Relaxed structures from a DFT study of interstitial Ar in ZrO2 (P42/nmc)

They can include metastable forms and reference structures, such as a clean host or a free molecule. Learned potentials proposed many of the starting structures, and made any amorphous part.

A periodic cell (ArO40Zr20), relaxed in r2SCAN:
61
Lattice="3.6008 7.2017 -5.2272 3.6008 7.2017 5.2272 7.2017 -3.6008 -5.2272" pbc="T T T"
O 9.865 2.686 -8.087
O 8.121 4.542 -7.603
Zr 6.353 4.505 -6.535
Zr 9.91 4.452 -6.545
O 6.347 6.328 -5.643
O 6.267 2.717 -5.474
O 9.946 2.683 -5.476
O 9.975 6.191 -5.463
O 13.437 9.855 -5.494
O 8.091 0.936 -4.991
O 4.483 4.517 -5.028
O 8.12 4.459 -4.992
O 11.651 8.084 -4.969
O 8.543 8.078 -4.826
Zr 11.704 9.902 -3.997
Zr 8.033 -0.786 -3.913
Zr 4.513 2.746 -3.927
Zr 8.101 2.698 -3.854
Zr 4.386 6.231 -3.937
Zr 8.175 6.182 -3.916
Zr 11.658 6.312 -3.924
Ar 6.31 8.098 -3.926
Zr 8.219 9.972 -3.936
O 2.674 2.608 -2.973
O 6.28 5.866 -3.023
O 6.325 10.329 -3.017
O 9.921 2.642 -2.883
O 6.284 2.753 -2.881
O 9.944 9.917 -2.859
O 6.319 -0.88 -2.824
O 9.887 6.279 -2.823
O 8.055 0.971 -2.355
O 4.393 4.433 -2.389
O 8.152 4.429 -2.359
O 11.687 8.062 -2.377
O 8.212 11.769 -2.39
O 4.55 0.931 -2.314
O 4.531 8.063 -2.216
O 8.077 8.141 -2.207
Zr 2.699 0.9 -1.528
Zr 6.269 4.491 -1.402
Zr 6.336 11.714 -1.399
Zr 2.653 4.495 -1.307
Zr 9.899 8.15 -1.316
Zr 6.312 0.867 -1.224
Zr 9.893 4.536 -1.223
Zr 6.303 8.104 -1.097
O 2.672 2.672 -0.412
O 6.376 2.75 -0.266
O 6.337 6.252 -0.31
O 6.272 9.952 -0.305
O 9.837 6.41 -0.233
O 4.524 4.485 0.2
O 8.159 4.519 0.258
O 4.594 8.075 0.348
O 0.479 0.924 0.389
O 8.011 8.129 0.353
Zr 4.49 6.257 1.299
Zr 8.148 6.289 1.304
O 6.328 6.391 2.252
O 4.451 8.069 2.908

A periodic cell (ArO40Zr20, charge +2), relaxed in r2SCAN:
61
Lattice="3.6008 7.2017 -5.2272 3.6008 7.2017 5.2272 7.2017 -3.6008 -5.2272" pbc="T T T"
O 9.768 2.576 -7.926
O 8.112 4.474 -7.682
Zr 6.353 4.461 -6.561
Zr 9.888 4.477 -6.474
O 6.614 6.217 -5.685
O 6.339 2.638 -5.509
O 9.961 2.675 -5.384
O 9.963 6.271 -5.419
O 7.162 -1.615 -5.258
O 13.722 9.94 -5.331
O 8.189 8.068 -5.069
O 4.548 4.404 -4.967
O 8.166 4.421 -5.026
O 8.184 0.881 -4.88
O 11.773 8.116 -4.907
Ar 5.404 7.945 -4.541
Zr 4.534 2.554 -3.984
Zr 8.073 6.234 -3.978
Zr 8.094 9.877 -4.03
Zr 8.066 2.722 -3.912
Zr 11.688 6.291 -3.894
Zr 11.675 9.923 -3.947
Zr 8.107 -0.65 -3.582
Zr 4.309 5.902 -3.639
O 2.723 2.509 -2.967
O 6.29 2.692 -2.884
O 6.237 6.074 -2.918
O 9.888 9.831 -2.89
O 6.29 -0.929 -2.754
O 9.863 2.67 -2.78
O 9.871 6.186 -2.844
O 6.366 9.98 -2.824
O 4.639 0.857 -2.522
O 8.05 4.447 -2.454
O 8.005 8.015 -2.5
O 4.395 4.368 -2.306
O 11.658 7.922 -2.288
O 4.466 8.025 -2.279
O 8.158 11.772 -2.329
O 8.118 0.922 -2.241
Zr 2.89 0.869 -1.576
Zr 9.816 4.367 -1.466
Zr 9.788 8.167 -1.487
Zr 6.281 4.472 -1.322
Zr 6.294 0.866 -1.227
Zr 2.592 4.481 -1.167
Zr 6.282 8.071 -1.238
Zr 6.417 11.707 -1.236
O 2.891 2.661 -0.353
O 6.333 6.248 -0.296
O 6.293 9.893 -0.282
O 6.328 2.68 -0.248
O 9.633 6.482 -0.21
O 8.047 8.061 0.127
O 8.145 4.435 0.151
O 4.556 4.495 0.283
O 4.541 8.073 0.321
Zr 8.091 6.207 1.298
Zr 4.476 6.277 1.342
O 6.339 6.346 2.261
O 4.528 7.956 2.994

A periodic cell (ArO40Zr20, charge +4), relaxed in r2SCAN:
61
Lattice="3.6008 7.2017 -5.2272 3.6008 7.2017 5.2272 7.2017 -3.6008 -5.2272" pbc="T T T"
O 9.676 2.513 -7.849
O 8.112 4.482 -7.738
O 6.45 6.311 -6.762
Zr 6.317 4.207 -6.596
Zr 9.884 4.561 -6.533
O 6.363 2.514 -5.433
O 9.848 2.853 -5.319
O 9.908 6.27 -5.347
O 13.665 9.886 -5.268
O 7.247 -1.78 -5.176
O 7.845 4.601 -5.061
O 8.082 8.035 -5.145
O 4.729 4.479 -4.934
O 11.716 8.104 -4.871
O 8.264 0.945 -4.779
Ar 5.506 7.539 -4.769
Zr 4.608 2.54 -4.057
Zr 8.069 9.868 -3.984
Zr 11.695 9.958 -3.995
Zr 8.04 2.814 -3.9
Zr 8.178 6.283 -3.852
Zr 11.703 6.298 -3.884
Zr 8.196 -0.683 -3.618
Zr 4.269 5.886 -3.482
O 2.791 2.69 -2.991
O 6.31 2.729 -2.819
O 6.274 6.105 -2.803
O 9.879 6.179 -2.779
O 6.352 9.818 -2.767
O 9.926 9.799 -2.814
O 6.329 -0.91 -2.713
O 9.876 2.665 -2.737
O 4.64 0.9 -2.581
O 8.107 4.469 -2.458
O 8.054 8.008 -2.526
O 4.42 7.923 -2.397
O 8.134 11.662 -2.342
O 8.151 0.859 -2.188
O 4.413 4.407 -2.17
O 11.665 7.773 -2.181
Zr 2.897 1.231 -1.627
Zr 9.81 8.061 -1.472
Zr 9.868 4.313 -1.449
Zr 6.334 4.499 -1.299
Zr 6.264 8.028 -1.251
Zr 6.304 0.882 -1.219
Zr 6.421 11.693 -1.205
Zr 2.567 4.572 -1.067
O 6.414 9.882 -0.258
O 2.72 2.675 -0.198
O 6.271 2.702 -0.173
O 6.237 6.23 -0.158
O 9.803 6.429 -0.108
O 8.164 4.471 0.103
O 8.087 7.976 0.076
O 4.561 8.125 0.211
O 4.357 4.509 0.346
Zr 8.219 6.216 1.314
Zr 4.395 6.332 1.268
O 6.327 6.309 2.227
O 4.558 8.059 2.863

A periodic cell (ArO40Zr20, charge -2, atomic moments summing to 1.5 μB), relaxed in r2SCAN:
61
Lattice="3.6008 7.2017 -5.2272 3.6008 7.2017 5.2272 7.2017 -3.6008 -5.2272" pbc="T T T"
O 9.851 2.695 -8.082
O 8.114 4.54 -7.602
Zr 6.343 4.5 -6.534
Zr 9.903 4.461 -6.547
O 6.346 6.3 -5.613
O 6.268 2.709 -5.477
O 9.945 2.69 -5.48
O 9.986 6.2 -5.474
O 13.412 9.861 -5.505
O 8.102 0.95 -4.997
O 8.111 4.446 -4.999
O 4.487 4.497 -5.031
O 11.663 8.075 -4.958
O 8.533 8.081 -4.885
Zr 11.703 9.902 -3.985
Zr 8.058 -0.818 -3.919
Zr 4.499 2.744 -3.929
Zr 8.102 2.698 -3.867
Zr 8.149 6.211 -3.921
Zr 4.416 6.256 -3.932
Zr 11.66 6.298 -3.922
Ar 6.306 8.099 -3.918
Zr 8.19 9.948 -3.931
O 2.669 2.633 -2.958
O 6.282 5.873 -2.964
O 6.322 10.322 -2.956
O 6.275 2.74 -2.893
O 9.929 2.657 -2.895
O 9.957 9.907 -2.853
O 6.3 -0.883 -2.822
O 9.906 6.284 -2.821
O 4.402 4.42 -2.38
O 11.696 8.063 -2.373
O 8.204 11.783 -2.379
O 4.539 0.933 -2.32
O 8.062 0.996 -2.345
O 8.146 4.407 -2.349
O 4.502 8.066 -2.242
O 8.104 8.138 -2.235
Zr 2.698 0.899 -1.469
Zr 6.273 4.496 -1.379
Zr 6.333 11.71 -1.379
Zr 2.664 4.499 -1.304
Zr 9.905 8.14 -1.318
Zr 6.308 0.871 -1.244
Zr 9.898 4.531 -1.246
Zr 6.303 8.105 -1.154
O 2.674 2.698 -0.382
O 6.399 2.743 -0.278
O 6.339 6.265 -0.304
O 6.271 9.942 -0.298
O 9.825 6.401 -0.244
O 4.522 4.504 0.197
O 0.485 0.919 0.331
O 8.146 4.527 0.268
O 4.569 8.07 0.333
O 8.038 8.134 0.337
Zr 4.504 6.258 1.296
Zr 8.146 6.303 1.305
O 6.333 6.366 2.266
O 4.463 8.067 2.9

A periodic cell (ArO40Zr20, charge -1, atomic moments summing to 0.7 μB), relaxed in r2SCAN:
61
Lattice="3.6008 7.2017 -5.2272 3.6008 7.2017 5.2272 7.2017 -3.6008 -5.2272" pbc="T T T"
O 9.849 2.695 -8.077
O 8.113 4.548 -7.606
Zr 6.345 4.502 -6.532
Zr 9.905 4.459 -6.548
O 6.356 6.321 -5.639
O 6.26 2.709 -5.473
O 9.953 2.691 -5.476
O 9.982 6.191 -5.457
O 13.422 9.854 -5.5
O 8.101 0.952 -5.002
O 8.111 4.445 -5.004
O 4.486 4.506 -5.042
O 11.656 8.077 -4.963
O 8.534 8.078 -4.85
Zr 11.703 9.901 -3.992
Zr 8.046 -0.796 -3.916
Zr 4.507 2.747 -3.934
Zr 8.102 2.699 -3.86
Zr 4.394 6.243 -3.935
Zr 8.162 6.19 -3.918
Zr 11.657 6.306 -3.917
Ar 6.306 8.099 -3.918
Zr 8.211 9.961 -3.934
O 2.674 2.601 -2.973
O 6.28 5.872 -2.998
O 6.325 10.324 -2.991
O 9.927 2.648 -2.89
O 6.278 2.748 -2.888
O 6.308 -0.883 -2.811
O 9.898 6.283 -2.81
O 9.958 9.908 -2.848
O 8.055 0.985 -2.351
O 4.393 4.424 -2.397
O 8.153 4.417 -2.354
O 11.697 8.055 -2.377
O 8.214 11.778 -2.396
O 4.544 0.93 -2.305
O 4.523 8.056 -2.215
O 8.084 8.149 -2.209
Zr 2.698 0.899 -1.499
Zr 6.268 4.49 -1.401
Zr 6.338 11.715 -1.401
Zr 2.661 4.497 -1.303
Zr 9.903 8.143 -1.32
Zr 6.313 0.866 -1.223
Zr 9.893 4.536 -1.224
Zr 6.303 8.105 -1.124
O 2.665 2.678 -0.409
O 6.389 2.75 -0.273
O 6.337 6.259 -0.32
O 6.273 9.947 -0.314
O 9.829 6.411 -0.228
O 4.522 4.496 0.186
O 8.155 4.525 0.264
O 4.601 8.074 0.348
O 0.485 0.922 0.365
O 8.006 8.129 0.352
Zr 4.496 6.254 1.291
Zr 8.149 6.295 1.31
O 6.329 6.398 2.251
O 4.458 8.069 2.915

A periodic cell (ArO40Zr20, charge +1, atomic moments summing to 0.9 μB), relaxed in r2SCAN:
61
Lattice="3.6008 7.2017 -5.2272 3.6008 7.2017 5.2272 7.2017 -3.6008 -5.2272" pbc="T T T"
O 9.716 2.563 -7.94
O 8.128 4.503 -7.689
Zr 6.372 4.439 -6.555
Zr 9.872 4.449 -6.485
O 6.713 6.224 -5.78
O 6.301 2.646 -5.499
O 9.946 6.234 -5.469
O 9.938 2.649 -5.398
O 13.619 9.898 -5.341
O 8.164 4.387 -5.019
O 4.566 4.48 -4.993
O 8.258 8.075 -5.023
O 7.181 -2.072 -4.878
O 8.075 0.854 -4.926
O 11.652 8.121 -4.92
Ar 5.705 7.902 -4.385
Zr 8.104 6.206 -3.978
Zr 8.133 9.892 -4.019
Zr 11.639 9.937 -3.98
Zr 4.548 2.649 -3.946
Zr 8.113 2.704 -3.865
Zr 11.697 6.316 -3.907
Zr 8.122 -0.688 -3.657
Zr 4.271 5.98 -3.646
O 6.256 5.895 -3.021
O 2.717 2.565 -2.937
O 6.308 2.74 -2.885
O 9.888 6.155 -2.929
O 9.891 9.827 -2.869
O 6.309 -0.835 -2.772
O 9.923 2.671 -2.801
O 6.371 9.992 -2.801
O 4.647 0.932 -2.49
O 8.108 4.411 -2.419
O 7.992 7.987 -2.444
O 8.196 11.775 -2.358
O 8.143 0.948 -2.277
O 4.364 4.407 -2.329
O 4.464 7.933 -2.265
O 11.633 7.888 -2.283
Zr 2.897 0.873 -1.572
Zr 6.311 4.494 -1.353
Zr 9.867 4.47 -1.382
Zr 9.792 8.127 -1.41
Zr 6.433 11.75 -1.288
Zr 6.321 0.855 -1.224
Zr 2.58 4.458 -1.204
Zr 6.291 8.156 -1.189
O 9.426 6.373 -0.454
O 6.286 6.291 -0.376
O 2.841 2.673 -0.318
O 6.283 2.695 -0.262
O 6.243 9.976 -0.252
O 8.014 4.439 0.176
O 7.972 8.148 0.208
O 4.546 4.495 0.27
O 4.54 8.091 0.334
Zr 8.161 6.253 1.244
Zr 4.513 6.278 1.307
O 6.367 6.421 2.18
O 4.543 8 3.043

A periodic cell (ArO40Zr20, charge +3, atomic moments summing to 0.9 μB), relaxed in r2SCAN:
61
Lattice="3.6008 7.2017 -5.2272 3.6008 7.2017 5.2272 7.2017 -3.6008 -5.2272" pbc="T T T"
O 9.695 2.529 -7.886
O 8.099 4.477 -7.725
Zr 6.332 4.28 -6.576
Zr 9.876 4.5 -6.492
O 6.59 6.252 -6.186
O 6.355 2.541 -5.462
O 9.924 6.251 -5.356
O 9.907 2.755 -5.347
O 13.676 9.909 -5.293
O 7.173 -1.672 -5.199
O 8.141 8.042 -5.087
O 4.641 4.445 -4.985
O 8.011 4.481 -5.049
O 11.698 8.11 -4.875
O 8.263 0.9 -4.813
Ar 5.438 7.799 -4.625
Zr 4.594 2.56 -4.012
Zr 8.077 9.879 -4.02
Zr 11.676 9.957 -3.987
Zr 8.074 2.752 -3.895
Zr 8.156 6.248 -3.912
Zr 11.703 6.289 -3.863
Zr 8.149 -0.664 -3.594
Zr 4.273 5.897 -3.565
O 2.772 2.583 -2.989
O 6.268 5.995 -2.991
O 6.31 2.743 -2.862
O 9.9 9.806 -2.853
O 9.899 2.658 -2.753
O 9.851 6.199 -2.785
O 6.353 9.902 -2.784
O 6.328 -0.944 -2.69
O 4.686 0.889 -2.544
O 8.107 4.436 -2.451
O 7.995 7.995 -2.51
O 8.16 11.711 -2.37
O 4.391 4.379 -2.265
O 4.441 7.899 -2.325
O 8.135 0.909 -2.216
O 11.653 7.811 -2.21
Zr 2.911 1.042 -1.62
Zr 9.85 4.334 -1.45
Zr 9.773 8.097 -1.497
Zr 6.309 4.483 -1.348
Zr 6.32 0.854 -1.183
Zr 6.262 8.087 -1.222
Zr 6.439 11.706 -1.235
Zr 2.583 4.516 -1.119
O 2.825 2.665 -0.29
O 6.25 6.245 -0.302
O 6.312 9.917 -0.26
O 6.293 2.699 -0.217
O 9.712 6.517 -0.098
O 8.148 4.474 0.122
O 8.028 8.036 0.112
O 4.46 4.499 0.29
O 4.545 8.106 0.277
Zr 8.166 6.214 1.344
Zr 4.454 6.295 1.285
O 6.332 6.426 2.181
O 4.529 8.056 2.937

A periodic cell (ArO40Zr20, charge +4), relaxed in r2SCAN:
61
Lattice="3.6008 7.2017 -5.2272 3.6008 7.2017 5.2272 7.2017 -3.6008 -5.2272" pbc="T T T"
O 8.779 3.702 -7.733
O 7.807 4.811 -7.74
Zr 6.213 4.324 -6.435
Zr 10.048 4.584 -6.317
O 6.374 6.31 -5.618
O 6.373 2.593 -5.404
O 9.924 2.669 -5.396
O 13.688 9.94 -5.408
O 9.992 6.35 -5.325
O 8.148 4.5 -5.072
O 8.133 8.045 -5.056
O 11.8 8.104 -4.965
O 4.664 4.478 -4.943
O 8.073 0.836 -4.809
Zr 4.885 6.486 -4.296
Zr 11.445 9.849 -4.08
Zr 4.563 2.593 -3.996
Zr 8.122 2.76 -3.855
Zr 8.203 6.25 -3.922
Zr 8.036 -0.976 -3.774
Zr 11.804 6.34 -3.815
Zr 8.007 9.719 -3.819
Ar 3.138 5.431 -2.98
O 6.255 3.007 -2.854
O 6.32 6.034 -2.934
O 9.967 2.69 -2.785
O 9.941 6.362 -2.8
O 9.847 9.809 -2.778
O 6.316 -0.976 -2.697
O 2.844 2.768 -2.712
O 6.236 9.893 -2.7
O 4.659 0.946 -2.509
O 8.3 4.503 -2.472
O 4.499 7.912 -2.472
O 8.009 8.019 -2.445
O 8.132 11.7 -2.372
O 8.077 1.02 -2.299
O 11.695 8.05 -2.29
Zr 2.857 0.953 -1.442
Zr 6.311 0.859 -1.273
Zr 6.597 4.525 -1.327
Zr 10.021 4.504 -1.285
Zr 9.819 8.018 -1.343
Zr 6.312 11.749 -1.295
Zr 6.263 8.133 -1.246
O 4.507 4.459 -1.027
Zr 2.401 4.337 -0.9
O 6.37 6.303 -0.267
O 6.309 2.678 -0.213
O 9.878 6.289 -0.158
O 6.346 9.919 -0.137
O 2.789 2.614 -0.03
O 0.992 1.048 0.09
O 8.139 4.457 0.138
O 8.104 8.113 0.11
O 4.539 8.137 0.202
O 4.56 4.465 0.447
Zr 8.122 6.335 1.208
Zr 4.535 6.4 1.384
O 6.348 6.556 2.28
O 4.557 8.187 2.788

A periodic cell (ArO40Zr20, charge +4), relaxed in r2SCAN:
61
Lattice="3.6008 7.2017 -5.2272 3.6008 7.2017 5.2272 7.2017 -3.6008 -5.2272" pbc="T T T"
O 9.895 2.793 -8.042
O 8.084 4.525 -7.589
Zr 6.363 4.393 -6.508
Zr 9.844 4.664 -6.378
O 9.825 2.805 -5.368
O 13.503 9.933 -5.407
O 6.37 2.731 -5.312
O 6.286 6.083 -5.301
O 6.332 -1.001 -5.215
O 9.821 6.403 -5.223
O 4.432 4.483 -5.087
O 8.149 4.531 -4.903
O 11.611 8.15 -4.858
O 7.966 0.913 -4.78
O 7.837 8.123 -4.847
Zr 4.751 2.772 -3.96
Zr 4.495 6.263 -3.947
Zr 11.706 9.961 -3.912
Zr 8.135 2.733 -3.811
Zr 8.013 6.314 -3.799
Zr 11.414 6.314 -3.809
Zr 7.922 -0.896 -3.606
Zr 8.242 9.793 -3.639
O 9.98 2.695 -2.775
O 6.29 9.929 -2.848
O 6.237 6.338 -2.722
O 6.213 -0.87 -2.586
O 6.339 2.663 -2.637
O 9.761 6.355 -2.594
O 10.05 9.733 -2.64
O 4.484 4.494 -2.494
O 8.208 11.614 -2.433
O 8.077 4.476 -2.308
O 4.434 8.163 -2.277
O 4.604 0.608 -2.2
O 8.124 0.885 -2.226
O 3.842 1.875 -2.204
O 11.874 7.822 -2.217
O 8.098 8.177 -2.228
Zr 2.803 4.937 -1.426
Zr 6.429 11.816 -1.37
Zr 6.244 8.015 -1.306
Zr 2.582 0.502 -1.233
Zr 6.259 4.474 -1.229
Zr 9.877 4.531 -1.238
Zr 6.434 0.999 -1.104
Zr 9.984 8.018 -1.098
O 6.196 9.935 -0.381
Ar 2.496 2.801 -0.294
O 6.304 6.303 -0.134
O 6.215 2.743 -0.007
O 4.394 4.547 0.139
O 8.044 4.492 0.241
O 1.033 0.851 0.318
O 4.417 8.125 0.288
O 8.197 8.095 0.356
O 6.274 9.907 1.085
Zr 4.498 6.287 1.249
Zr 8.071 6.269 1.322
O 6.229 6.308 2.463
O 4.513 8.294 2.931

A periodic cell (ArO40Zr20, charge +2), relaxed in r2SCAN:
61
Lattice="3.6008 7.2017 -5.2272 3.6008 7.2017 5.2272 7.2017 -3.6008 -5.2272" pbc="T T T"
O 9.92 2.645 -8.088
O 8.191 4.48 -7.722
Zr 6.354 4.519 -6.645
Zr 9.961 4.514 -6.596
O 6.315 2.739 -5.485
O 9.831 2.744 -5.507
O 6.185 6.27 -5.472
O 10.045 6.334 -5.519
O 13.617 9.854 -5.524
O 4.546 4.498 -5.06
O 8.097 4.583 -5.094
O 8.03 0.924 -4.975
O 11.826 8.066 -4.997
O 7.843 8.117 -4.817
Zr 4.645 2.739 -4.083
Zr 8.143 2.77 -4.005
Zr 11.556 6.17 -3.971
Zr 8.191 -0.831 -3.888
Zr 4.494 6.253 -3.913
Zr 8.02 6.303 -3.902
Zr 8.114 9.913 -3.903
Zr 11.706 9.835 -3.842
O 9.951 2.836 -2.96
O 6.424 -0.915 -2.948
O 2.528 3.114 -2.93
O 9.835 6.221 -2.924
O 6.293 6.275 -2.856
O 9.898 9.976 -2.862
O 6.294 2.438 -2.827
O 6.343 9.819 -2.809
O 3.352 1.942 -2.652
O 8.005 4.393 -2.468
O 8.355 0.937 -2.424
O 4.536 4.465 -2.437
O 4.54 8.03 -2.354
O 11.633 8.182 -2.356
O 8.097 11.699 -2.433
O 8.144 8.07 -2.277
Ar 4.556 0.082 -1.898
Zr 9.822 4.385 -1.416
Zr 6.778 0.96 -1.264
Zr 6.248 4.427 -1.332
Zr 2.681 4.582 -1.299
Zr 6.322 8.053 -1.322
Zr 9.904 8.06 -1.237
Zr 6.473 11.609 -1.238
Zr 2.387 0.945 -0.985
O 9.845 6.195 -0.36
O 6.425 6.219 -0.305
O 6.266 2.61 -0.211
O 2.604 2.8 -0.205
O 6.44 9.813 -0.224
O 8.127 4.305 0.093
O 4.495 4.499 0.173
O 4.546 8.037 0.211
O 0.843 0.926 0.327
O 8.257 8.017 0.403
Zr 8.178 6.06 1.056
Zr 4.556 6.253 1.291
O 6.317 6.118 2.246
O 4.513 8.18 2.845

A periodic cell (ArO40Zr20), relaxed in r2SCAN:
61
Lattice="3.6008 7.2017 -5.2272 3.6008 7.2017 5.2272 7.2017 -3.6008 -5.2272" pbc="T T T"
O 9.767 2.679 -8.05
O 7.938 4.464 -7.731
O 8.044 0.784 -7.145
Zr 9.72 4.457 -6.68
Zr 6.244 4.589 -6.524
Zr 9.968 7.934 -6.362
O 5.805 2.753 -5.846
O 9.91 6.102 -5.47
O 6.372 6.375 -5.527
O 10.094 2.827 -5.446
O 13.369 9.884 -5.443
O 8.02 4.373 -5.119
O 4.478 4.672 -5.046
O 8.234 8.05 -5.033
O 11.543 8.036 -4.752
O 9.096 0.894 -4.456
Ar 6.723 1.042 -4.302
Zr 4.51 2.85 -3.976
Zr 8.044 6.234 -3.972
Zr 8.012 9.84 -3.955
Zr 11.629 9.939 -4.04
Zr 8.251 -1.004 -3.78
Zr 8.44 2.828 -3.781
Zr 4.404 6.305 -3.793
Zr 11.756 6.263 -3.746
O 6.376 3.177 -3.178
O 9.836 9.629 -3.096
O 6.265 6.111 -2.979
O 9.854 6.423 -2.962
O 6.293 -1.045 -2.873
O 2.791 2.752 -2.776
O 10.163 2.845 -2.745
O 6.321 9.868 -2.671
O 7.861 7.979 -2.504
O 8.136 11.682 -2.509
O 4.696 1.008 -2.422
O 8.267 4.533 -2.433
O 4.423 4.557 -2.384
O 8.134 1.069 -2.157
O 4.49 8.049 -2.248
Zr 9.629 8.077 -1.561
Zr 6.325 4.463 -1.468
Zr 2.906 0.906 -1.436
Zr 6.41 11.756 -1.317
Zr 2.706 4.44 -1.171
Zr 9.981 4.51 -1.222
Zr 6.234 8.206 -1.113
O 6.418 2.656 -0.47
O 9.652 6.32 -0.376
O 6.266 6.251 -0.326
O 6.285 10.062 -0.151
O 2.711 2.488 -0.139
O 4.608 4.369 0.139
O 8.026 4.503 0.167
O 7.864 8.123 0.251
O 0.677 0.901 0.434
O 4.77 8.112 0.484
Zr 4.6 6.158 1.157
Zr 8.072 6.266 1.194
O 6.309 6.414 2.333
O 4.572 8.39 3.115

A periodic cell (ArO40Zr20, charge +1, atomic moments summing to 0.9 μB), relaxed in r2SCAN:
61
Lattice="3.6008 7.2017 -5.2272 3.6008 7.2017 5.2272 7.2017 -3.6008 -5.2272" pbc="T T T"
O 9.942 2.656 -8.151
O 8.121 4.375 -7.694
Zr 9.912 4.409 -6.64
Zr 6.26 4.536 -6.639
O 6.01 6.338 -5.688
O 13.741 9.841 -5.64
O 9.78 2.603 -5.536
O 10.046 6.269 -5.538
O 6.278 2.81 -5.4
O 4.508 4.439 -5.051
O 8.077 4.617 -5.121
O 7.906 8.139 -4.895
O 11.791 8.055 -4.921
O 7.678 0.932 -4.693
Zr 11.695 6.06 -4.064
Zr 8.088 2.81 -4.028
Zr 4.518 6.293 -4.037
Zr 4.558 2.728 -3.939
Zr 8.183 6.312 -3.885
Zr 8.125 -0.828 -3.783
Zr 8.088 9.892 -3.845
Zr 11.635 9.79 -3.716
O 2.601 3.299 -3.205
O 6.355 6.584 -3.141
O 6.3 -1.071 -2.977
O 9.916 2.913 -3.008
O 9.989 6.183 -2.96
O 6.338 9.763 -2.792
O 9.821 9.939 -2.753
O 6.34 2.498 -2.705
O 8.013 4.52 -2.504
O 4.74 4.72 -2.507
O 7.993 11.69 -2.461
O 4.491 8.045 -2.402
O 8.287 0.831 -2.281
O 8.204 8.058 -2.279
O 11.678 8.306 -2.135
Ar 4.412 -0.04 -1.97
O 3.864 2.39 -1.944
Zr 2.918 4.488 -1.482
Zr 9.903 4.414 -1.432
Zr 6.309 7.974 -1.439
Zr 6.337 4.266 -1.286
Zr 6.681 0.932 -1.16
Zr 6.426 11.55 -1.18
Zr 9.928 8.151 -1.138
Zr 2.446 1.136 -0.928
O 6.54 6.151 -0.509
O 9.701 6.219 -0.447
O 6.361 9.725 -0.255
O 6.322 2.578 -0.051
O 2.418 2.981 -0.06
O 8.208 4.188 0.066
O 4.549 4.419 0.109
O 4.537 7.908 0.119
O 0.766 1.025 0.25
O 8.18 8.036 0.566
Zr 8.152 5.987 0.998
Zr 4.468 6.174 1.232
O 6.28 5.874 2.017
O 4.725 8.174 2.761

A periodic cell (ArO40Zr20, charge +3, atomic moments summing to 0.9 μB), relaxed in r2SCAN:
61
Lattice="3.6008 7.2017 -5.2272 3.6008 7.2017 5.2272 7.2017 -3.6008 -5.2272" pbc="T T T"
O 8.691 3.757 -7.68
O 7.738 4.881 -7.705
Zr 6.212 4.321 -6.355
Zr 10.073 4.602 -6.337
O 6.359 6.323 -5.584
O 9.983 2.695 -5.485
O 13.722 9.92 -5.489
O 6.387 2.57 -5.371
O 10.01 6.354 -5.343
O 8.161 4.497 -5.052
O 8.17 8.041 -5.016
O 11.745 8.152 -4.951
O 8.187 0.836 -4.825
O 4.753 4.476 -4.77
Zr 4.888 6.489 -4.209
Zr 11.39 9.904 -4.062
Zr 4.585 2.603 -3.888
Zr 8.159 2.731 -3.888
Zr 8.225 6.26 -3.918
Zr 8.053 -0.939 -3.801
Zr 11.786 6.355 -3.813
Zr 8.026 9.744 -3.84
Ar 2.919 5.515 -3.116
O 6.385 6.113 -2.917
O 9.96 2.676 -2.848
O 6.36 2.815 -2.812
O 9.939 6.343 -2.801
O 6.312 -0.974 -2.73
O 2.808 2.728 -2.74
O 9.848 9.838 -2.75
O 6.25 9.856 -2.719
O 8.268 4.483 -2.452
O 4.499 7.899 -2.459
O 4.627 0.928 -2.449
O 8.059 8.038 -2.397
O 8.099 0.927 -2.303
O 11.708 7.997 -2.236
O 8.133 11.712 -2.239
O 4.547 4.354 -1.633
Zr 2.792 0.918 -1.444
Zr 6.315 0.897 -1.275
Zr 6.536 4.534 -1.343
Zr 10.003 4.497 -1.297
Zr 9.873 8.03 -1.321
Zr 6.289 11.736 -1.3
Zr 6.305 8.163 -1.235
Zr 2.601 4.314 -0.937
O 6.336 6.295 -0.276
O 6.251 2.716 -0.183
O 9.876 6.305 -0.16
O 2.788 2.558 -0.058
O 6.354 9.969 -0.14
O 0.96 1.027 0.118
O 8.134 4.469 0.164
O 8.073 8.136 0.17
O 4.567 8.158 0.207
O 4.42 4.453 0.527
Zr 8.118 6.348 1.221
Zr 4.535 6.364 1.326
O 6.322 6.582 2.253
O 4.527 8.186 2.797
